Ru6GeSn (R-3m)

Ru6GeSn was built from Ru6GeSi (R-3m; itself made from Mn3Ge by substitution) by replacing Si by Sn.

How was it computed?
We optimised the atoms and lattice with plane-wave PBEsol in GPAW, keeping the symmetry. We then ran LAK (VASP) on the result. For comparison we relaxed it with the machine-learned potential PET-OMat-S and LDA (VASP).

Computing times, on virtual CPUs of a shared server
Method | k-points | One run
PBEsol (GPAW) | 10×10×10 | 7.7 min on 8 CPUs
LDA (VASP) | 10×10×10 | not given
LAK (VASP) | 10×10×10 | not given
PET-OMat-S | n/a | under 1 s on 1 CPU
One run is the wall time to compute the 8-atom cell from scratch, at fixed geometry with those k-points, plus any analysis of its bands, orbitals and charges, which differs between methods.

A machine-learned potential finds that this structure, once disturbed, distorts and gains at least 73 meV per atom. The density of states is a broadened average over interpolated bands, and can be 20% or more from the value at the Fermi level itself. The spins were started parallel, and another order may lie lower. The k-mesh alone can make changes of about 3% in the density of states, so its trend here is hardly resolved.

Where are the atoms?
The crystal is trigonal (R-3m). Its primitive cell in POSCAR format:
Ru6GeSn
1.0
-4.2943 0 0
2.1472 -3.719 0
2.1472 1.2397 7.2127
Sn Ge Ru
1 1 6
Direct
0 0.5 0.5
0 0 0
0.7313 0.3656 0.0969
0.2238 0.1119 0.3356
0.5114 0.7557 0.2671
0.7762 0.8881 0.6644
0.2687 0.6344 0.9031
0.4886 0.2443 0.7329

What does the calculation predict?
Property | Method and value
Formation energy (eV/atom) | PBEsol gives 0.167, PET-OMat-S gives 0.178
Spin moment per atom (μB) | PBEsol gives 0.29, LAK gives 0.48, LDA gives 0.14
Volume per atom (Å³) | PBEsol gives 14.40, PET-OMat-S gives 14.95
Density of states at E_F (states/eV per atom) | PBEsol gives 1.13, LAK gives 0.59, LDA gives 1.45

It has no band gap in PBEsol, and the states at the Fermi level are mainly Ru d.

What is known of its stability?
At 0 K, PET-OMat-S finds it unstable against strain. In PBEsol it is unstable against its elements.